Relaxed structures: SnGe2SiO8

In SnGe2SiO8, every Sn atom was replaced by Zr or Hf. Each began in the structure of SnGe2SiO8, and the atoms and the lattice relaxed within its symmetry.

ZrGe2SiO8 (C2/m), relaxed in PBEsol (VASP):
{"group": "C2/m", "cell": {"a": 8.776, "b": 5.952, "c": 4.488, "beta": 91.97}, "sites": [["Ge", "4e", 0.25, 0.25, 0], ["O", "4i", 0.148, 0.5, 0.1515], ["O", "4i", 0.16, 0, 0.2268], ["O", "8j", 0.0957, 0.2172, 0.6982], ["Si", "2c", 0, 0, 0.5], ["Zr", "2d", 0, 0.5, 0.5]]}

HfGe2SiO8 (C2/m), relaxed in PBEsol (VASP):
{"group": "C2/m", "cell": {"a": 8.787, "b": 5.911, "c": 4.479, "beta": 91.6}, "sites": [["Ge", "4e", 0.25, 0.25, 0], ["Hf", "2d", 0, 0.5, 0.5], ["O", "4i", 0.148, 0.5, 0.1555], ["O", "4i", 0.1581, 0, 0.2232], ["O", "8j", 0.0965, 0.2199, 0.6964], ["Si", "2c", 0, 0, 0.5]]}
